Sm2VW3 (P63/mmc)

The starting structure is that of Zr2VRe3 (P63/mmc), with Zr replaced by Sm, and Re replaced by W.

VASP relaxed the atoms and the lattice in PBE, with PBE PAW potentials (V_pv, Sm_3, W_sv), a 520 eV cutoff, Gaussian smearing of 0.1 eV and 6×6×3 k-points along the computed cell's own vectors. The spins are collinear and spin–orbit coupling is left out, so no moment has an orbital part. An atom's moment is the part within a sphere round it, so the atoms' moments needn't add up to the cell's.

Computing times, on virtual CPUs of a shared server
Method | k-points | Work | Runs | Total CPU time
PBE (VASP) | 6×6×3 | 1 cell of 12 atoms, relaxed | 6 | 5.5 h
A total includes any relaxation, mostly from another method's geometry, and further runs for band edges, spin states, other properties or references, whose cells and meshes can differ.

The 4f electrons of Sm are frozen in the core, as in Sm³⁺, so no computed moment includes theirs. By Hund's rules the free ion has 0.71 μB, from spin and orbit together, and a crystal's field can lower that. The PBE formation energy is against the pure elements, each relaxed by the same method, and has no fitted corrections. In a test on known compounds, such values lay typically 0.05 eV per atom from measured enthalpies, and over 0.18 in one case of ten.

The crystal is hexagonal (P63/mmc). Its 12-atom cell in POSCAR format:
Sm2VW3
1.0
5.5225 0 0
-2.7612 4.7826 0
0 0 9.1242
V Sm W
2 4 6
Direct
0 0 0
0 0 0.5
0.6667 0.3333 0.9381
0.3333 0.6667 0.0619
0.3333 0.6667 0.4381
0.6667 0.3333 0.5619
0.1673 0.3346 0.75
0.6654 0.8327 0.75
0.1673 0.8327 0.75
0.8327 0.6654 0.25
0.3346 0.1673 0.25
0.8327 0.1673 0.25

Spin moments in μB, without the 4f electrons of Sm, in the same order of atoms:
PBE: 0.00 0.00 0.00 0.00 0.00 0.00 0.00 0.00 0.00 0.00 0.00 0.00

Net spin moment of the 12-atom cell, without the 4f electrons of Sm: PBE gives 0.00 μB
Formation energy: PBE gives 0.292 eV/atom
Volume: PBE gives 20.08 Å³ per atom

In PBE the state given has no atom with a moment of 0.1 μB or more, and no gap or one of under 0.1 eV. Its spins started with sizes of 2.5 μB on V. The crystal was first relaxed from a start with parallel spins, and two other patterns of signs were then tried at that geometry. Both ended with much the same moments as the first. An order that wasn't tried may lie lower. The relaxation kept the symmetry of the atoms and their starting spins. Any distortions of under 0.02 Å were then averaged out.

As the formation energy is positive, the crystal is unstable against its elements in this method.